Relaxed structures: Au5Ag4Al

In Au5Ag4Al, one Al atom in 4 was replaced by Hg, Tl or Pb. All runs used one cell of 40 atoms, in which the atoms and the lattice relaxed.

Au5Ag4Al (P4/mmm), relaxed in r2SCAN:
{"group": "P4/mmm", "cell": {"a": 2.97, "c": 19.399}, "sites": [["Ag", "2g", 0, 0, 0.1022], ["Ag", "2g", 0, 0, 0.3068], ["Al", "1b", 0, 0, 0.5], ["Au", "1c", 0.5, 0.5, 0], ["Au", "2h", 0.5, 0.5, 0.2045], ["Au", "2h", 0.5, 0.5, 0.4139]]}

Au5Ag4Al (P4/mmm), relaxed in PBEsol:
{"group": "P4/mmm", "cell": {"a": 2.935, "c": 19.27}, "sites": [["Ag", "2g", 0, 0, 0.1018], ["Ag", "2g", 0, 0, 0.3057], ["Al", "1b", 0, 0, 0.5], ["Au", "1c", 0.5, 0.5, 0], ["Au", "2h", 0.5, 0.5, 0.2038], ["Au", "2h", 0.5, 0.5, 0.4123]]}

Hg substituting for Al in Au5Ag4Al (P4/mmm), 1 in 4, relaxed in r2SCAN:
{"group": "I4/mmm", "cell": {"a": 5.956, "c": 39.02}, "sites": [["Ag", "4e", 0, 0, 0.0968], ["Ag", "4e", 0, 0, 0.1997], ["Ag", "4e", 0, 0, 0.3009], ["Ag", "4e", 0, 0, 0.4003], ["Ag", "8g", 0, 0.5, 0.0982], ["Ag", "8g", 0, 0.5, 0.1994], ["Al", "2b", 0, 0, 0.5], ["Al", "4c", 0, 0.5, 0], ["Au", "8f", 0.25, 0.25, 0.25], ["Au", "16m", 0.2411, 0.2411, 0.4542], ["Au", "16m", 0.248, 0.248, 0.1488], ["Hg", "2a", 0, 0, 0]]}

Hg substituting for Al in Au5Ag4Al (P4/mmm), 1 in 4, relaxed in PBEsol:
{"group": "I4/mmm", "cell": {"a": 5.88, "c": 38.78}, "sites": [["Ag", "4e", 0, 0, 0.0974], ["Ag", "4e", 0, 0, 0.1997], ["Ag", "4e", 0, 0, 0.3007], ["Ag", "4e", 0, 0, 0.4002], ["Ag", "8g", 0, 0.5, 0.0986], ["Ag", "8g", 0, 0.5, 0.1996], ["Al", "2b", 0, 0, 0.5], ["Al", "4c", 0, 0.5, 0], ["Au", "8f", 0.25, 0.25, 0.25], ["Au", "16m", 0.2423, 0.2423, 0.4535], ["Au", "16m", 0.2485, 0.2485, 0.1491], ["Hg", "2a", 0, 0, 0]]}

Tl substituting for Al in Au5Ag4Al (P4/mmm), 1 in 4, relaxed in r2SCAN:
{"group": "I4/mmm", "cell": {"a": 5.991, "c": 38.821}, "sites": [["Ag", "4e", 0, 0, 0.097], ["Ag", "4e", 0, 0, 0.2], ["Ag", "4e", 0, 0, 0.3007], ["Ag", "4e", 0, 0, 0.3991], ["Ag", "8g", 0, 0.5, 0.0987], ["Ag", "8g", 0, 0.5, 0.1996], ["Al", "2b", 0, 0, 0.5], ["Al", "4c", 0, 0.5, 0], ["Au", "8f", 0.25, 0.25, 0.25], ["Au", "16m", 0.2387, 0.2387, 0.4536], ["Au", "16m", 0.2473, 0.2473, 0.1492], ["Tl", "2a", 0, 0, 0]]}

Tl substituting for Al in Au5Ag4Al (P4/mmm), 1 in 4, relaxed in PBEsol:
{"group": "I4/mmm", "cell": {"a": 5.915, "c": 38.577}, "sites": [["Ag", "4e", 0, 0, 0.0977], ["Ag", "4e", 0, 0, 0.2], ["Ag", "4e", 0, 0, 0.3005], ["Ag", "4e", 0, 0, 0.3991], ["Ag", "8g", 0, 0.5, 0.0991], ["Ag", "8g", 0, 0.5, 0.1998], ["Al", "2b", 0, 0, 0.5], ["Al", "4c", 0, 0.5, 0], ["Au", "8f", 0.25, 0.25, 0.25], ["Au", "16m", 0.24, 0.24, 0.4529], ["Au", "16m", 0.2479, 0.2479, 0.1495], ["Tl", "2a", 0, 0, 0]]}

Pb substituting for Al in Au5Ag4Al (P4/mmm), 1 in 4, relaxed in r2SCAN:
{"group": "I4/mmm", "cell": {"a": 6.027, "c": 38.623}, "sites": [["Ag", "4e", 0, 0, 0.0971], ["Ag", "4e", 0, 0, 0.2004], ["Ag", "4e", 0, 0, 0.3007], ["Ag", "4e", 0, 0, 0.3979], ["Ag", "8g", 0, 0.5, 0.0992], ["Ag", "8g", 0, 0.5, 0.1998], ["Al", "2b", 0, 0, 0.5], ["Al", "4c", 0, 0.5, 0], ["Au", "8f", 0.25, 0.25, 0.25], ["Au", "16m", 0.2362, 0.2362, 0.4527], ["Au", "16m", 0.2463, 0.2463, 0.1496], ["Pb", "2a", 0, 0, 0]]}

Pb substituting for Al in Au5Ag4Al (P4/mmm), 1 in 4, relaxed in PBEsol:
{"group": "I4/mmm", "cell": {"a": 5.945, "c": 38.441}, "sites": [["Ag", "4e", 0, 0, 0.0978], ["Ag", "4e", 0, 0, 0.2004], ["Ag", "4e", 0, 0, 0.3005], ["Ag", "4e", 0, 0, 0.3978], ["Ag", "8g", 0, 0.5, 0.0997], ["Ag", "8g", 0, 0.5, 0.2], ["Al", "2b", 0, 0, 0.5], ["Al", "4c", 0, 0.5, 0], ["Au", "8f", 0.25, 0.25, 0.25], ["Au", "16m", 0.2376, 0.2376, 0.4519], ["Au", "16m", 0.2469, 0.2469, 0.1499], ["Pb", "2a", 0, 0, 0]]}
